Crystal record: RbKAu2Se2 (P-3m1)

RbKAu2Se2 was modelled from RbKAg2Se2 (P-3m1) by replacing Ag by Au.

Method
The geometry is from r2SCAN (VASP, 500 eV cutoff) under symmetry constraints. Values from PBEsol (VASP), the machine-learned potential PET-OMat-S+D3(BJ) and optPBE-vdW (VASP) follow a separate relaxation.

Computing times, on virtual CPUs of a shared Intel Xeon server
Method | k-points | One run
r2SCAN (VASP) | 6×6×3 | not given
r2SCAN (GPAW) | 6×6×3 | 89 s on 2 CPUs
PBEsol (VASP) | 6×6×3 | not given
optPBE-vdW (VASP) | 6×6×3 | not given
SCAN (GPAW) | 6×6×3 | 93 s on 2 CPUs
HSE06 (VASP) | 4×4×2 | not given
PET-OMat-S+D3(BJ) | n/a | under 1 s on 1 CPU
One run is the wall time to compute the 6-atom cell from scratch, at fixed geometry with those k-points, plus any analysis of its bands, orbitals and charges, which differs between methods.

optPBE-vdW is a nonlocal van der Waals functional whose exchange was fitted to molecular dimers.

Properties
Property | r2SCAN | PBEsol | PET-OMat-S+D3(BJ) | optPBE-vdW
Formation energy (eV/atom) | −0.777 | −0.642 | −0.640 | −0.725
Volume per atom (Å³) | 28.33 | 27.73 | 27.94 | 29.39
Bulk modulus (GPa) | n/a | 37 | 38 | 33
Shear modulus (GPa) | n/a | 14 | 20 | 13
Debye temperature from elasticity (K) | n/a | 159 | 188 | 156
Highest TO phonon at Γ (cm⁻¹) | 132 | 129 | 146 | 130

It has no band gap in r2SCAN.

Stability
At 0 K, r2SCAN finds no imaginary vibration at the zone centre.

Structure
data_RbKAu2Se2
_symmetry_space_group_name_H-M 'P-3m1'
_symmetry_Int_Tables_number 164
_cell_length_a 4.483
_cell_length_b 4.483
_cell_length_c 9.767
_cell_angle_alpha 90
_cell_angle_beta 90
_cell_angle_gamma 120
loop_
_atom_site_label
_atom_site_fract_x
_atom_site_fract_y
_atom_site_fract_z
K1 0 0 0.5
Se1 0.6667 0.3333 0.2592
Rb1 0 0 0
Au1 0.3333 0.6667 0.2596